Relaxed structures: Ga3AlP2As2

One point defect at a time was put into Ga3AlP2As2: Ga-on-Al antisite; P vacancy (site 2 of 2); P interstitial. The perfect cell has 32 atoms. Its lattice was held, and the atoms relaxed.

Ga3AlP2As2 (R3m), relaxed in PBE (VASP):
{"group": "R3m", "cell": {"a": 3.975, "c": 38.97}, "sites": [["Al", "3a", 0, 0, 0.75], ["As", "3a", 0, 0, 0.4386], ["As", "3a", 0, 0, 0.6865], ["Ga", "3a", 0, 0, 0.25], ["Ga", "3a", 0, 0, 0.5025], ["Ga", "3a", 0, 0, 0.9974], ["P", "3a", 0, 0, 0.1887], ["P", "3a", 0, 0, 0.9363]]}

A neutral Ga-on-Al antisite in Ga3AlP2As2 (R3m), 32-atom cell, relaxed in PBE (VASP):
{"group": "R3m", "cell": {"a": 7.951, "c": 38.97}, "sites": [["Al", "9b", 0.0004, 0.5002, 0.25], ["As", "3a", 0, 0, 0.3137], ["As", "3a", 0, 0, 0.5613], ["As", "9b", 0, 0.5, 0.3135], ["As", "9b", 0.0011, 0.5005, 0.5613], ["Ga", "3a", 0, 0, 0.0026], ["Ga", "3a", 0, 0, 0.25], ["Ga", "3a", 0, 0, 0.4975], ["Ga", "3a", 0, 0, 0.75], ["Ga", "9b", 0, 0.5, 0.75], ["Ga", "9b", 0.1667, 0.3335, 0.8308], ["Ga", "9b", 0.1667, 0.3335, 0.3359], ["P", "3a", 0, 0, 0.0637], ["P", "3a", 0, 0, 0.8113], ["P", "9b", 0, 0.5, 0.0637], ["P", "9b", 0.0001, 0.5, 0.8113]]}

A neutral P vacancy (site 2 of 2) in Ga3AlP2As2 (R3m), 32-atom cell, relaxed in PBE (VASP):
{"group": "R3m", "cell": {"a": 7.951, "c": 38.97}, "sites": [["Al", "3a", 0, 0, 0.2495], ["Al", "9b", 0.1668, 0.3336, 0.5831], ["As", "3a", 0, 0, 0.3144], ["As", "3a", 0, 0, 0.5612], ["As", "9b", 0, 0.5, 0.3135], ["As", "9b", 0.0016, 0.5008, 0.5603], ["Ga", "3a", 0, 0, 0.0026], ["Ga", "3a", 0, 0, 0.4975], ["Ga", "3a", 0, 0, 0.7573], ["Ga", "9b", 0.1678, 0.3356, 0.0826], ["Ga", "9b", 0.1678, 0.3356, 0.8293], ["Ga", "9b", 0.1679, 0.3359, 0.3367], ["P", "3a", 0, 0, 0.0637], ["P", "9b", 0.1674, 0.3348, 0.1439], ["P", "9b", 0.1693, 0.3386, 0.3982]]}

A neutral P interstitial in Ga3AlP2As2 (R3m), 32-atom cell, spin-polarized, relaxed in PBE (VASP):
33
Lattice="-3.9754 6.8856 0 -3.9754 -6.8856 0 0 4.5904 12.99" pbc="T T T"
As -6.205 1.02 0.196
As -2.09 1.103 0.714
As -4.08 4.547 0.714
As -4.105 -2.355 0.883
P -7.089 0.513 2.21
Al -1.678 1.166 3.176
Al -3.819 4.881 3.175
Al -3.885 -2.223 3.368
Al -5.737 1.301 3.844
As -3.673 2.49 3.996
As -1.887 -1.071 4.131
As -3.892 -4.448 4.372
As -5.814 -1.114 4.373
Ga -3.976 2.312 6.475
Ga -5.967 5.753 6.614
Ga -0.056 2.334 6.789
Ga -1.996 5.696 6.791
P -3.981 0.036 7.339
P -5.95 3.445 7.338
P -2.088 3.402 7.412
P -4.001 6.888 7.437
Ga -4.038 -0.001 9.708
Ga -6.01 3.414 9.707
Ga -2.153 3.364 9.714
Ga -4.048 6.86 9.804
P -4.122 -2.363 10.243
P -6.018 1.133 10.495
P -2.078 1.122 10.532
P -4.057 4.55 10.53
Ga -0.296 4.435 12.551
Ga -2.13 1.155 12.899
Ga -4.051 4.485 12.897
Ga -2.086 7.993 12.859
